Trigonal SrLaAg2Bi2 from first principles

SrLaAg2Bi2 was built from BaLaPd2Sb2 (P-3m1) by replacing Ba by Sr, then replacing Pd by Ag, then replacing Sb by Bi.

We optimised the atoms and lattice with plane-wave r2SCAN, keeping the symmetry. For comparison we relaxed it with the hybrid HSE06, PBEsol and the machine-learned potential PET-MAD-S 1.6.

Computing times, on virtual CPUs of a shared Intel Xeon server
Method | k-points | One run
r2SCAN | 9×9×4 | 1.8 min on 1 CPU
PBEsol | 9×9×4 | 58 s on 1 CPU
r2SCAN+SOC | 9×9×4 | 1.9 min on 2 CPUs
HSE06 | 7×7×3 | 60 s on 4 CPUs
PET-MAD-S 1.6 | n/a | 1 s on 1 CPU
One run is the wall time to compute the 6-atom cell from scratch, at fixed geometry with those k-points, plus any analysis of its bands, orbitals and charges, which differs between methods.

HSE06 tends to make a metal's bands too wide and its moments too large, so a GGA is often nearer to measurement. The density of states is a broadened average over interpolated bands, and can be 20% or more from the value at the Fermi level itself.

{"space_group": "P-3m1 (No. 164)", "abc_angstrom": [4.871, 4.871, 8.603], "angles": [90, 90, 120], "sites": [["Ag", "2d", 0.3333, 0.6667, 0.29], ["Bi", "2d", 0.6667, 0.3333, 0.2471], ["Sr", "1a", 0, 0, 0], ["La", "1b", 0, 0, 0.5]]}

At 0 K, r2SCAN finds no imaginary vibration at the zone centre, though PET-MAD-S 1.6 finds a vibration that is very soft or unstable.

Formation energy (eV/atom): r2SCAN gives −0.693, HSE06 gives −0.708, PBEsol gives −0.609, PET-MAD-S 1.6 gives −0.713
Volume per atom (Å³): r2SCAN gives 29.46, HSE06 gives 29.46, PBEsol gives 28.15, PET-MAD-S 1.6 gives 29.45
Bulk modulus (GPa): HSE06 gives 45, PBEsol gives 48, PET-MAD-S 1.6 gives 43
Density of states at E_F (states/eV per atom): r2SCAN gives 0.40, HSE06 gives 0.37, PBEsol gives 0.42
Shear modulus (GPa): HSE06 gives 24, PBEsol gives 23, PET-MAD-S 1.6 gives 22
Debye temperature from elasticity (K): HSE06 gives 184, PBEsol gives 182, PET-MAD-S 1.6 gives 176
Highest phonon at Γ (cm⁻¹): r2SCAN gives 137, HSE06 gives 139, PBEsol gives 142, PET-MAD-S 1.6 gives 134

It has no band gap in r2SCAN. It has none in HSE06 either.